HgCu4 (I4/m)

HgCu4 was derived from AuCu4 (I4/m) by replacing Au by Hg.

Method
Structure relaxed by r2SCAN in our DFT code. Relaxed separately: the hybrid HSE06 (our DFT code), PBEsol (our DFT code) and the machine-learned potential PET-OMAD-S.

Computing times, on virtual CPUs of a shared AMD EPYC server
Method | k-points | One run
r2SCAN (our DFT code) | 12×12×12 | 88 s on 1 CPU
r2SCAN (VASP) | 12×12×12 | not given
PBEsol (our DFT code) | 12×12×12 | 49 s on 1 CPU
SCAN+rVV10 (VASP) | 12×12×12 | not given
r2SCAN+SOC (our DFT code) | 12×12×12 | 1.9 min on 6 CPUs
HSE06 (our DFT code) | 10×10×10 | 36 s on 8 CPUs
HISS (our DFT code) | 10×10×10 | 44 s on 8 CPUs
PET-OMAD-S | n/a | under 1 s on 1 CPU
One run is the wall time to compute the 5-atom cell from scratch, at fixed geometry with those k-points, plus any analysis of its bands, orbitals and charges, which differs between methods.

HSE06 tends to make a metal's bands too wide and its moments too large, so a GGA is often nearer to measurement. The density of states is a broadened average over interpolated bands, and can be 20% or more from the value at the Fermi level itself.

Properties
Property | Method and value
Formation energy (eV/atom) | r2SCAN gives 0.104, HSE06 gives 0.036, PBEsol gives 0.072, PET-OMAD-S gives 0.063
Volume per atom (Å³) | r2SCAN gives 13.31, HSE06 gives 13.80, PBEsol gives 13.08, PET-OMAD-S gives 13.05
Bulk modulus (GPa) | PBEsol gives 146, PET-OMAD-S gives 139
Density of states at E_F (states/eV per atom) | r2SCAN gives 0.27, HSE06 gives 0.23, PBEsol gives 0.29
Shear modulus (GPa) | PBEsol gives 35, PET-OMAD-S gives 35
Debye temperature from elasticity (K) | PBEsol gives 250, PET-OMAD-S gives 247
Highest phonon at Γ (cm⁻¹) | r2SCAN gives 197, HSE06 gives 183, PBEsol gives 203, PET-OMAD-S gives 200

It has no band gap in r2SCAN. It has none in HSE06 or HISS either.

Stability
At 0 K, r2SCAN finds no imaginary vibration at the zone centre. In r2SCAN it is unstable against its elements.

Structure
The crystal is tetragonal (I4/m). Its primitive cell in extended XYZ format, in Å:
5
Lattice="-3.0033 3.0033 1.8444 3.0033 -3.0033 1.8444 3.0033 3.0033 -1.8444" pbc="T T T"
Cu 2.437 1.132 0
Cu 0.567 1.872 1.844
Cu 1.132 3.57 0
Cu 1.872 -0.567 1.844
Hg 0 0 0